Relaxed structures from a DFT study of H on S's site in CdS (F-43m)

They can include metastable forms and reference structures, such as a clean host or a free molecule. Learned potentials proposed many of the starting structures, and made any amorphous part.

A periodic cell (Cd27HS26, charge +1), relaxed in r2SCAN:
54
Lattice="-8.8163 0 8.8163 0 8.8163 8.8163 -8.8163 8.8163 0" pbc="T T T"
Cd -2.957 2.973 0.027
Cd -5.867 2.924 2.947
Cd -2.877 5.812 2.949
Cd -2.909 0.078 2.96
Cd -5.548 8.474 3.269
S -10.17 10.377 4.313
S -4.396 4.385 4.42
S -7.364 7.301 4.455
Cd -8.816 14.637 5.828
Cd -5.856 0.078 5.908
Cd -8.786 2.972 5.858
Cd -5.864 5.812 5.943
Cd -11.743 5.931 5.885
Cd -8.822 8.889 5.864
Cd -11.751 11.715 5.887
Cd -5.888 11.791 5.91
S -4.39 7.34 7.346
S -10.295 7.421 7.34
S -10.285 13.207 7.348
S -7.366 4.389 7.402
S -7.324 10.284 7.353
S -13.325 10.378 7.467
Cd -0.317 8.486 8.501
Cd -8.835 5.945 8.798
Cd -5.871 8.812 8.822
Cd -11.771 8.889 8.811
Cd -8.816 11.743 8.813
Cd -11.802 14.636 8.823
Cd -5.883 14.657 8.83
Cd -14.89 11.745 9.037
S -10.232 4.39 10.266
S -13.18 7.301 10.266
S -7.334 7.344 10.295
S -10.277 10.283 10.304
S -4.399 10.282 10.279
H -16.148 11.007 10.298
S -13.257 13.21 10.327
S -7.339 13.195 10.29
S -10.311 16.126 10.321
Cd -17.419 11.742 11.562
Cd -11.716 11.787 11.743
Cd -8.796 14.657 11.749
Cd -8.807 8.811 11.758
Cd -14.653 14.767 11.796
S -10.288 7.341 13.236
S -13.214 10.327 13.233
S -7.351 10.282 13.232
S -16.125 13.212 13.191
S -10.287 13.243 13.245
S -13.193 16.243 13.256
Cd -11.75 8.837 14.697
S -16.13 16.125 16.135
S -10.286 10.328 16.161
S -13.201 13.244 16.158

A periodic cell (Cd27HS26, charge -1), relaxed in r2SCAN:
54
Lattice="-8.8163 0 8.8163 0 8.8163 8.8163 -8.8163 8.8163 0" pbc="T T T"
Cd -8.823 5.979 2.898
Cd -2.917 5.801 2.972
S -7.249 7.417 4.326
S -10.305 10.312 4.321
S -4.447 4.377 4.433
Cd -8.826 8.85 5.771
Cd -8.842 2.985 5.908
Cd -5.937 5.842 5.91
Cd -11.78 11.704 5.88
Cd -2.885 8.753 5.961
S -10.279 7.351 7.271
S -7.388 10.285 7.316
S -10.313 13.212 7.329
S -4.446 7.309 7.365
S -13.313 10.267 7.36
S -7.283 4.289 7.454
Cd -8.838 5.85 8.761
Cd -11.798 8.786 8.772
Cd -5.918 8.829 8.8
Cd -8.861 11.749 8.812
Cd -11.761 14.691 8.847
Cd -14.862 11.43 9.124
Cd -8.757 0.541 9.179
S -10.337 4.401 10.221
S -10.291 16.231 10.237
S -13.178 7.225 10.252
S -7.402 7.345 10.26
S -10.351 10.272 10.273
S -4.45 10.303 10.261
S -13.289 13.198 10.264
S -7.389 13.23 10.273
H -14.644 10.21 10.554
Cd -8.791 2.534 11.188
Cd -5.991 5.809 11.745
Cd -8.87 8.819 11.747
Cd -2.998 8.799 11.746
Cd -14.443 8.867 11.735
Cd -5.923 11.764 11.748
Cd -11.793 11.796 11.765
S -16.356 13.052 13.024
S -10.279 7.296 13.242
S -7.405 10.293 13.219
S -10.268 13.28 13.201
S -13.347 16.154 13.199
S -13.116 10.305 13.358
Cd -14.803 11.786 14.582
Cd -11.815 14.72 14.646
Cd -5.995 8.791 14.732
Cd -17.566 14.651 14.685
S -13.362 13.277 16.086
S -10.333 10.332 16.16
S -16.356 16.301 16.275
Cd -11.859 11.823 17.547
Cd -14.816 14.773 17.579

A periodic cell (Cd27HS26, charge -1), relaxed in r2SCAN:
54
Lattice="-8.8163 0 8.8163 0 8.8163 8.8163 -8.8163 8.8163 0" pbc="T T T"
Cd -8.329 8.793 0.533
Cd -6.388 8.794 2.475
Cd -5.9 2.936 2.97
Cd -2.992 5.908 2.987
Cd -11.705 8.849 2.969
S -10.199 10.404 4.338
S -7.392 7.307 4.436
S -4.423 4.382 4.454
Cd -8.832 8.847 5.841
Cd -5.847 11.646 5.823
Cd -5.892 5.909 5.888
Cd -11.782 11.715 5.919
Cd -8.843 14.72 5.946
Cd -14.715 8.842 5.975
S -7.404 4.437 7.331
S -10.339 7.405 7.34
S -4.412 7.351 7.375
S -7.365 10.268 7.375
S -10.315 13.199 7.381
S -13.356 10.394 7.496
Cd -8.881 5.908 8.807
Cd -11.841 8.838 8.849
Cd -2.864 11.645 8.803
Cd -5.834 14.626 8.791
Cd -5.898 8.806 8.854
Cd -8.833 11.749 8.854
Cd -11.752 14.72 8.854
Cd -6.076 3.067 9.024
H -7.4 2.929 10.309
S -10.364 4.444 10.283
S -13.248 7.304 10.292
S -7.365 7.312 10.323
S -10.311 10.262 10.318
S -4.418 10.271 10.323
S -7.363 13.216 10.318
S -10.295 16.128 10.347
S -13.198 13.239 10.361
Cd -8.682 3.09 11.629
Cd -8.838 8.8 11.792
Cd -11.856 11.646 11.838
Cd -8.887 14.633 11.842
Cd -14.667 14.724 11.834
S -13.393 10.081 13.105
S -10.317 7.347 13.279
S -7.363 10.266 13.265
S -10.336 13.099 13.3
S -16.143 13.25 13.313
S -13.2 16.224 13.296
Cd -11.772 8.898 14.735
Cd -11.771 14.664 14.725
Cd -8.88 11.646 14.818
S -13.195 13.095 16.157
S -16.15 16.121 16.207
S -10.138 10.077 16.363

A periodic cell (Cd64HS63, charge +1), relaxed in r2SCAN:
128
Lattice="-11.755 0 11.755 0 11.755 11.755 -11.755 11.755 0" pbc="T T T"
Cd -2.963 2.979 0.026
Cd -5.884 2.948 2.94
Cd -8.807 5.861 2.949
Cd -5.827 8.758 2.936
Cd -2.929 0.071 2.957
Cd -8.492 11.427 3.265
S -13.09 13.3 4.277
S -4.396 4.4 4.404
S -7.344 7.343 4.413
S -10.317 10.253 4.44
Cd -14.642 14.681 5.828
Cd -5.87 0.031 5.887
Cd -8.816 2.948 5.873
Cd -5.87 5.858 5.888
Cd -14.693 8.848 5.878
Cd -8.82 8.758 5.932
Cd -2.942 8.816 5.878
Cd -11.772 11.823 5.869
Cd -8.842 14.734 5.901
S -4.409 7.343 7.348
S -13.222 10.332 7.327
S -7.351 10.284 7.338
S -10.279 13.233 7.349
S -16.164 13.274 7.35
S -13.219 16.157 7.336
S -7.353 4.4 7.362
S -10.301 7.321 7.383
Cd -8.8 0.071 8.828
Cd -11.729 2.979 8.793
Cd -14.698 5.906 8.812
Cd -2.948 5.86 8.809
Cd -17.633 8.848 8.817
Cd -5.877 8.816 8.816
Cd 0 8.763 8.764
Cd -11.761 8.858 8.803
Cd -14.703 11.785 8.81
Cd -8.814 11.758 8.82
Cd -11.757 14.702 8.821
Cd -5.885 14.705 8.823
Cd -8.812 5.856 8.853
Cd -17.686 14.681 8.872
S -10.302 4.402 10.332
S -13.243 7.395 10.269
S -7.349 7.354 10.29
S -16.186 10.332 10.291
S -10.285 10.296 10.286
S -4.399 10.286 10.289
S -13.225 13.232 10.287
S -7.345 13.227 10.283
S -16.177 16.157 10.294
S -10.28 16.167 10.282
S -13.229 19.102 10.283
S -19.237 13.3 10.424
Cd -0.327 11.434 11.431
Cd -11.779 5.94 11.734
Cd -17.645 11.822 11.741
Cd -11.768 17.616 11.743
Cd -5.911 5.859 11.754
Cd -8.819 8.83 11.758
Cd -14.709 8.858 11.751
Cd -11.755 11.767 11.756
Cd -5.882 11.759 11.752
Cd -14.69 14.702 11.754
Cd -8.818 14.695 11.755
Cd -14.747 20.518 11.759
Cd -8.826 20.523 11.759
Cd -20.783 14.685 11.972
S -13.182 4.403 13.21
S -16.13 7.321 13.21
S -10.285 7.357 13.226
S -19.075 10.253 13.194
S -13.225 10.296 13.226
S -7.346 10.297 13.225
S -16.162 13.232 13.232
S -10.286 13.231 13.225
S -4.41 13.233 13.218
H -22.037 13.922 13.228
S -19.145 16.161 13.244
S -13.229 16.167 13.231
S -7.344 16.166 13.218
S -16.196 19.08 13.242
S -10.287 19.077 13.224
S -13.254 22.013 13.257
Cd -23.297 14.684 14.485
Cd -14.661 5.856 14.699
Cd -8.791 5.944 14.721
Cd -11.754 8.829 14.692
Cd -5.862 8.862 14.701
Cd -14.691 11.757 14.697
Cd -8.817 11.768 14.694
Cd -17.609 14.733 14.669
Cd -11.756 14.695 14.693
Cd -14.694 17.634 14.701
Cd -11.749 20.523 14.687
S -22.024 16.162 16.122
S -13.223 7.354 16.162
S -16.174 10.285 16.159
S -10.286 10.296 16.164
S -13.228 13.227 16.166
S -7.347 13.233 16.164
S -19.085 13.267 16.181
S -16.169 16.175 16.175
S -10.293 16.166 16.167
S -13.234 19.109 16.173
S -19.082 19.155 16.186
S -16.14 22.089 16.163
Cd -11.76 5.859 17.601
Cd -8.812 8.861 17.65
Cd -11.759 11.759 17.628
Cd -14.687 14.705 17.626
Cd -11.762 17.634 17.633
Cd -17.627 17.663 17.639
Cd -17.61 11.76 17.657
S -13.223 10.286 19.11
S -16.165 13.244 19.101
S -10.293 13.233 19.1
S -19.091 16.175 19.096
S -13.235 16.174 19.108
S -22.027 19.081 19.071
S -16.162 19.137 19.104
S -19.105 22.089 19.127
Cd -14.721 11.76 20.545
Cd -20.566 17.634 20.57
S -13.245 13.268 22.021
S -16.158 16.174 22.03
S -19.093 19.109 22.031
S -22.012 22.013 22.012
Cd -17.634 17.634 23.503

A periodic cell (Cd64HS63, charge -1), relaxed in r2SCAN:
128
Lattice="-11.755 0 11.755 0 11.755 11.755 -11.755 11.755 0" pbc="T T T"
Cd -2.924 5.848 2.938
Cd -8.817 5.889 2.931
Cd -11.727 8.909 2.9
Cd -5.814 8.75 2.967
S -10.177 10.389 4.309
S -13.198 13.255 4.324
S -4.418 4.401 4.416
S -7.341 7.328 4.424
Cd -8.816 8.85 5.846
Cd -11.736 11.799 5.787
Cd -14.668 14.661 5.835
Cd -11.736 5.911 5.869
Cd -5.881 5.856 5.907
Cd -14.69 8.836 5.855
Cd -2.887 8.776 5.905
Cd -5.785 11.712 5.967
S -13.184 10.308 7.292
S -16.173 13.227 7.341
S -10.286 13.225 7.327
S -13.216 16.143 7.322
S -7.359 4.387 7.372
S -10.237 7.34 7.354
S -4.395 7.324 7.36
S -7.333 10.26 7.369
Cd -11.739 8.827 8.781
Cd -5.871 8.78 8.841
Cd -14.677 11.752 8.776
Cd -8.815 11.761 8.798
Cd -11.758 14.684 8.806
Cd -14.665 17.615 8.82
Cd -11.748 2.957 8.865
Cd -8.841 5.809 8.887
Cd -2.897 11.725 8.862
Cd -17.665 14.66 8.854
S -13.198 7.348 10.257
S -7.354 7.318 10.303
S -16.147 10.281 10.251
S -10.282 10.286 10.277
S -4.406 10.257 10.3
S -19.154 13.214 10.317
S -13.232 13.218 10.28
S -7.346 13.221 10.277
S -16.164 16.151 10.282
S -10.291 16.158 10.279
S -13.211 19.101 10.294
S -10.211 4.28 10.417
Cd -11.754 5.836 11.733
Cd -14.686 8.806 11.729
Cd -17.646 11.739 11.73
Cd -11.759 11.75 11.747
Cd -8.818 14.694 11.747
Cd -8.825 8.806 11.755
Cd -5.867 11.756 11.752
Cd -14.708 14.682 11.761
Cd -17.644 17.601 11.777
Cd -11.753 17.629 11.763
Cd -14.648 20.591 11.79
Cd -11.663 0.538 12.14
Cd -20.711 14.389 12.062
S -13.254 4.411 13.191
S -16.138 7.318 13.199
S -10.297 7.331 13.213
S -19.006 10.165 13.2
S -13.233 10.281 13.217
S -7.352 10.28 13.218
S -16.188 13.213 13.226
S -10.289 13.22 13.22
S -4.403 13.235 13.207
S -19.127 16.136 13.219
S -13.229 16.156 13.226
S -7.351 16.169 13.216
S -16.158 19.098 13.223
S -10.289 19.112 13.222
S -13.19 22.113 13.189
H -20.427 13.158 13.439
Cd -11.675 2.534 14.141
Cd -11.762 8.804 14.68
Cd -5.904 8.788 14.69
Cd -8.822 11.747 14.694
Cd -20.28 11.799 14.679
Cd -14.709 11.752 14.692
Cd -17.641 14.718 14.706
Cd -11.756 14.692 14.697
Cd -5.874 14.693 14.682
Cd -20.631 17.566 14.696
Cd -14.667 17.662 14.704
Cd -14.699 23.496 14.695
S -22.162 15.965 15.953
S -19.153 19.071 16.148
S -13.177 19.154 16.14
S -13.2 7.313 16.16
S -16.12 10.247 16.191
S -10.298 10.278 16.158
S -13.229 13.217 16.163
S -7.355 13.226 16.158
S -16.131 16.181 16.17
S -10.283 16.165 16.159
S -16.203 22.035 16.161
S -18.964 13.245 16.307
Cd -23.462 17.516 17.532
Cd -8.848 8.792 17.639
Cd -11.757 11.756 17.642
Cd -20.634 14.717 17.55
Cd -8.826 14.688 17.64
Cd -17.644 17.634 17.617
Cd -5.907 11.752 17.65
Cd -14.672 14.705 17.653
S -13.194 10.266 19.122
S -10.3 13.229 19.113
S -19.151 16.165 19.06
S -13.19 16.188 19.105
S -22.108 19.088 19.088
S -16.173 19.122 19.077
S -19.16 22.045 19.115
S -16.106 13.229 19.152
Cd -17.665 14.701 20.529
Cd -20.599 17.643 20.543
Cd -14.697 17.651 20.551
Cd -17.652 20.582 20.557
Cd -20.64 23.49 20.627
Cd -23.457 20.636 20.666
S -13.253 13.253 22.034
S -16.226 16.212 21.99
S -19.165 19.142 22.022
S -22.168 22.222 22.213
Cd -14.734 14.748 23.449
Cd -17.68 17.678 23.487
Cd -20.647 20.642 23.48

A periodic cell (Cd27HS26, charge +1), relaxed in r2SCAN:
54
Lattice="-8.8163 0 8.8163 0 8.8163 8.8163 -8.8163 8.8163 0" pbc="T T T"
Cd -5.884 2.949 2.935
Cd -5.785 8.681 3.017
Cd -0.277 3.214 3.196
S -4.409 4.41 4.411
S -7.388 7.348 4.386
S -10.302 10.249 4.408
Cd -2.96 2.929 5.883
Cd -5.893 5.895 5.867
Cd -0.01 5.941 5.933
Cd -8.804 8.832 5.908
Cd -2.89 8.82 5.931
Cd -5.876 11.739 5.888
S -7.387 4.397 7.335
S -10.288 7.337 7.332
S -4.417 7.339 7.348
S -13.238 10.232 7.335
S -10.301 13.215 7.339
S -7.349 10.29 7.357
Cd -5.697 3.114 8.611
Cd -8.808 5.918 8.819
Cd -2.888 5.939 8.822
Cd -11.716 8.827 8.815
Cd -5.872 8.833 8.82
Cd -2.937 11.703 8.772
Cd -8.819 11.777 8.819
Cd -5.908 14.666 8.762
Cd -17.355 9.01 9.048
H -16.175 9.899 10.084
S -10.316 4.418 10.244
S -13.249 7.345 10.225
S -10.212 16.23 10.248
S -7.349 7.355 10.285
S -10.281 10.285 10.283
S -4.408 10.29 10.288
S -13.216 13.224 10.289
S -7.345 13.226 10.285
Cd -11.792 5.908 11.738
Cd -5.886 5.906 11.739
Cd -2.951 8.79 11.705
Cd -8.858 14.682 11.719
Cd -8.82 8.828 11.761
Cd -11.748 11.742 11.754
S -10.298 7.337 13.214
S -13.231 10.263 13.217
S -7.346 10.286 13.22
S -10.289 13.204 13.222
S -13.215 16.15 13.211
S -16.15 13.243 13.25
Cd -5.916 8.779 14.658
Cd -8.858 11.709 14.689
Cd -11.756 14.688 14.679
S -13.21 13.2 16.149
S -16.18 16.206 16.206
S -10.191 10.218 16.252

A periodic cell (Cd27HS26, charge +1), relaxed in HSE06:
54
Lattice="-8.8163 0 8.8163 0 8.8163 8.8163 -8.8163 8.8163 0" pbc="T T T"
Cd -2.955 2.971 0.026
Cd -5.867 2.928 2.948
Cd -2.912 0.072 2.957
Cd -2.875 5.814 2.952
Cd -5.55 8.479 3.267
S -10.176 10.366 4.319
S -4.396 4.387 4.42
S -7.359 7.302 4.454
Cd -8.818 14.636 5.827
Cd -5.859 0.072 5.904
Cd -8.787 2.971 5.86
Cd -5.861 5.814 5.944
Cd -11.745 5.928 5.885
Cd -8.819 8.885 5.867
Cd -11.748 11.727 5.887
Cd -5.89 11.788 5.909
S -4.393 7.34 7.349
S -10.294 7.418 7.339
S -7.369 4.395 7.4
S -7.327 10.286 7.354
S -10.282 13.208 7.351
S -13.316 10.366 7.457
Cd -0.312 8.487 8.504
Cd -8.834 5.95 8.798
Cd -5.871 8.816 8.823
Cd -11.766 8.885 8.814
Cd -8.814 11.746 8.816
Cd -11.804 14.635 8.819
Cd -5.882 14.658 8.831
Cd -14.873 11.754 9.017
S -10.233 4.394 10.263
S -13.181 7.303 10.272
S -7.336 7.352 10.294
S -10.276 10.286 10.303
S -4.399 10.286 10.282
H -16.154 10.989 10.3
S -13.257 13.216 10.327
S -7.339 13.199 10.292
S -10.31 16.124 10.316
Cd -17.435 11.753 11.577
Cd -11.721 11.786 11.742
Cd -5.84 5.954 11.792
Cd -8.807 8.815 11.759
Cd -8.796 14.658 11.751
S -10.284 7.341 13.235
S -13.209 10.319 13.239
S -7.349 10.286 13.232
S -16.123 13.216 13.191
S -10.287 13.241 13.244
S -13.195 16.237 13.254
Cd -11.749 8.829 14.698
S -16.135 16.123 16.136
S -10.288 10.32 16.158
S -13.203 13.241 16.158

A periodic cell (Cd27HS26, charge -1), relaxed in HSE06:
54
Lattice="-8.8163 0 8.8163 0 8.8163 8.8163 -8.8163 8.8163 0" pbc="T T T"
Cd -8.824 5.97 2.901
Cd -2.918 5.802 2.967
S -7.259 7.418 4.328
S -10.316 10.292 4.332
S -4.45 4.377 4.428
Cd -8.829 8.846 5.782
Cd -8.846 2.981 5.9
Cd -5.935 5.847 5.906
Cd -11.784 11.706 5.878
Cd -2.89 8.76 5.956
S -10.284 7.35 7.274
S -7.387 10.284 7.316
S -10.315 13.206 7.334
S -7.301 4.302 7.444
S -4.445 7.312 7.362
S -13.303 10.253 7.353
Cd -8.845 5.855 8.767
Cd -11.791 8.785 8.775
Cd -5.92 8.826 8.798
Cd -8.859 11.745 8.812
Cd -11.767 14.689 8.845
Cd -14.83 11.458 9.097
Cd -8.786 0.52 9.159
S -10.348 4.407 10.211
S -13.173 7.23 10.251
S -7.401 7.343 10.26
S -10.346 10.273 10.273
S -4.455 10.299 10.258
S -13.276 13.206 10.283
S -7.392 13.23 10.271
S -10.306 16.218 10.257
H -14.618 10.22 10.547
Cd -8.814 2.557 11.213
Cd -5.983 5.818 11.745
Cd -8.869 8.818 11.742
Cd -3.007 8.798 11.748
Cd -5.924 11.761 11.741
Cd -14.427 8.848 11.751
Cd -11.787 11.792 11.768
S -16.329 13.069 13.045
S -10.286 7.304 13.235
S -7.405 10.292 13.213
S -10.274 13.28 13.203
S -13.341 16.151 13.202
S -13.118 10.308 13.353
Cd -14.791 11.781 14.593
Cd -11.812 14.721 14.649
Cd -5.988 8.793 14.721
Cd -17.588 14.655 14.683
S -13.353 13.277 16.088
S -10.346 10.346 16.151
S -16.329 16.283 16.26
Cd -11.864 11.825 17.549
Cd -14.804 14.765 17.586

A periodic cell (Cd27HS26, net moment 1 μB), relaxed in HSE06:
54
Lattice="-8.8163 0 8.8163 0 8.8163 8.8163 -8.8163 8.8163 0" pbc="T T T"
Cd -5.877 2.954 2.937
Cd -0.293 3.273 3.233
S -4.399 4.409 4.413
S -7.372 7.365 4.36
S -10.285 10.26 4.411
Cd -5.874 5.954 5.815
Cd -8.788 8.803 5.894
Cd -5.848 11.696 5.856
Cd -11.753 11.75 5.874
S -7.372 4.446 7.304
S -10.294 7.342 7.337
S -4.4 7.351 7.341
S -13.219 10.261 7.343
S -10.29 13.225 7.34
S -7.351 10.285 7.35
Cd -5.581 3.274 8.515
Cd -8.809 5.92 8.82
Cd -2.878 5.953 8.815
Cd -11.736 8.804 8.84
Cd -5.867 8.83 8.808
Cd -2.912 11.695 8.791
Cd -8.814 11.772 8.816
Cd -17.428 8.877 9.014
S -10.321 4.443 10.258
S -13.268 7.364 10.258
S -7.344 7.361 10.287
H -16.163 9.595 10.282
S -10.281 10.285 10.279
S -4.407 10.285 10.293
S -7.343 13.223 10.286
S -13.183 13.258 10.31
S -10.235 16.181 10.312
Cd -14.891 8.878 11.553
Cd -5.881 5.92 11.749
Cd -2.954 8.804 11.728
Cd -11.812 5.952 11.753
Cd -8.823 8.829 11.763
Cd -11.773 11.7 11.78
Cd -8.841 14.647 11.782
S -13.32 10.207 13.123
S -10.289 7.349 13.23
S -7.337 10.285 13.222
S -10.3 13.164 13.244
S -13.21 16.157 13.234
S -16.133 13.258 13.265
Cd -5.901 8.804 14.674
Cd -11.752 8.872 14.693
Cd -8.839 11.696 14.718
Cd -11.754 14.669 14.693
Cd -8.814 5.952 14.752
S -13.201 13.162 16.146
S -16.131 16.179 16.209
S -10.181 10.204 16.265
Cd -14.663 14.646 17.604

A periodic cell (Cd27HS26, charge +1), relaxed in DD-RSH-CAM:
54
Lattice="-8.8163 0 8.8163 0 8.8163 8.8163 -8.8163 8.8163 0" pbc="T T T"
Cd -2.955 2.971 0.025
Cd -5.867 2.928 2.948
Cd -2.911 0.071 2.957
Cd -2.874 5.813 2.951
Cd -5.563 8.491 3.254
S -10.178 10.367 4.32
S -4.396 4.389 4.42
S -7.359 7.303 4.454
Cd -8.817 14.635 5.826
Cd -5.86 0.071 5.905
Cd -8.787 2.971 5.861
Cd -5.862 5.813 5.945
Cd -11.745 5.928 5.885
Cd -8.818 8.884 5.866
Cd -11.748 11.728 5.887
Cd -5.889 11.787 5.908
S -4.392 7.342 7.348
S -10.294 7.42 7.338
S -7.369 4.394 7.403
S -7.327 10.287 7.354
S -10.282 13.21 7.351
S -13.314 10.367 7.455
Cd -0.299 8.499 8.517
Cd -8.835 5.95 8.797
Cd -5.87 8.815 8.823
Cd -11.767 8.884 8.814
Cd -8.814 11.745 8.816
Cd -11.804 14.635 8.82
Cd -5.881 14.658 8.83
Cd -14.868 11.751 9.013
S -10.23 4.393 10.263
S -13.182 7.304 10.272
S -7.336 7.352 10.294
S -10.277 10.287 10.303
S -4.399 10.287 10.282
H -16.154 10.959 10.3
S -13.259 13.215 10.328
S -7.339 13.2 10.292
S -10.31 16.125 10.316
Cd -17.439 11.75 11.581
Cd -11.721 11.786 11.743
Cd -5.84 5.955 11.793
Cd -8.807 8.815 11.76
Cd -8.797 14.658 11.752
S -10.285 7.342 13.236
S -13.211 10.321 13.237
S -7.349 10.286 13.232
S -16.123 13.215 13.188
S -10.288 13.241 13.244
S -13.194 16.239 13.254
Cd -11.749 8.833 14.698
S -16.135 16.124 16.136
S -10.286 10.322 16.161
S -13.203 13.241 16.158

A periodic cell (Cd27HS26, charge -1), relaxed in DD-RSH-CAM:
54
Lattice="-8.8163 0 8.8163 0 8.8163 8.8163 -8.8163 8.8163 0" pbc="T T T"
Cd -8.824 5.97 2.901
Cd -2.917 5.8 2.968
S -7.259 7.419 4.328
S -10.316 10.294 4.332
S -4.452 4.378 4.429
Cd -8.829 8.847 5.782
Cd -8.846 2.981 5.899
Cd -5.937 5.847 5.906
Cd -11.784 11.707 5.879
Cd -2.888 8.758 5.959
S -10.285 7.352 7.275
S -7.388 10.284 7.316
S -10.315 13.207 7.333
S -7.301 4.303 7.443
S -4.446 7.311 7.362
S -13.304 10.255 7.352
Cd -8.846 5.855 8.767
Cd -11.794 8.786 8.776
Cd -5.92 8.825 8.798
Cd -8.859 11.744 8.812
Cd -11.767 14.688 8.844
Cd -8.783 0.506 9.149
Cd -14.829 11.462 9.093
S -10.347 4.406 10.211
S -13.174 7.228 10.252
S -7.402 7.344 10.26
S -10.348 10.273 10.273
S -4.455 10.299 10.258
S -13.278 13.208 10.28
S -7.392 13.229 10.272
S -10.305 16.219 10.255
H -14.604 10.223 10.55
Cd -8.81 2.566 11.225
Cd -5.983 5.818 11.743
Cd -8.87 8.818 11.742
Cd -3.007 8.798 11.747
Cd -5.923 11.761 11.742
Cd -14.425 8.845 11.754
Cd -11.791 11.79 11.767
S -16.33 13.07 13.046
S -10.286 7.303 13.235
S -7.406 10.292 13.213
S -10.275 13.28 13.201
S -13.342 16.151 13.202
S -13.117 10.306 13.356
Cd -14.791 11.779 14.594
Cd -11.812 14.72 14.649
Cd -5.989 8.794 14.721
Cd -17.588 14.653 14.683
S -13.356 13.279 16.086
S -10.344 10.346 16.153
S -16.331 16.282 16.258
Cd -11.865 11.825 17.549
Cd -14.805 14.765 17.587

A periodic cell (Cd27HS26, net moment 1 μB), relaxed in DD-RSH-CAM:
54
Lattice="-8.8163 0 8.8163 0 8.8163 8.8163 -8.8163 8.8163 0" pbc="T T T"
Cd -5.877 2.954 2.937
Cd -0.283 3.264 3.223
S -4.398 4.408 4.414
S -7.374 7.367 4.359
S -10.282 10.259 4.408
Cd -5.875 5.954 5.813
Cd -8.79 8.803 5.895
Cd -11.753 11.745 5.874
Cd -5.85 11.697 5.856
S -7.373 4.448 7.303
S -10.294 7.342 7.336
S -4.4 7.351 7.341
S -13.221 10.259 7.345
S -10.291 13.225 7.339
S -7.351 10.286 7.351
Cd -5.591 3.266 8.524
Cd -8.809 5.92 8.82
Cd -2.876 5.953 8.816
Cd -11.736 8.804 8.839
Cd -5.868 8.83 8.809
Cd -2.912 11.696 8.793
Cd -8.814 11.772 8.816
Cd -17.435 8.873 9.007
S -10.322 4.445 10.257
S -13.269 7.365 10.256
S -7.344 7.361 10.287
H -16.163 9.623 10.283
S -10.28 10.286 10.279
S -4.408 10.286 10.293
S -7.343 13.224 10.286
S -13.182 13.26 10.31
S -10.233 16.182 10.313
Cd -14.884 8.873 11.56
Cd -5.88 5.92 11.75
Cd -2.954 8.805 11.729
Cd -11.814 5.952 11.753
Cd -8.823 8.829 11.763
Cd -11.773 11.7 11.778
Cd -8.842 14.645 11.783
S -13.318 10.207 13.125
S -10.289 7.349 13.229
S -7.337 10.286 13.222
S -10.301 13.163 13.245
S -13.21 16.157 13.235
S -16.132 13.26 13.266
Cd -5.9 8.804 14.673
Cd -11.752 8.869 14.693
Cd -8.837 11.697 14.717
Cd -11.754 14.669 14.693
Cd -8.814 5.952 14.754
S -13.2 13.162 16.145
S -16.129 16.181 16.211
S -10.183 10.205 16.263
Cd -14.662 14.644 17.604
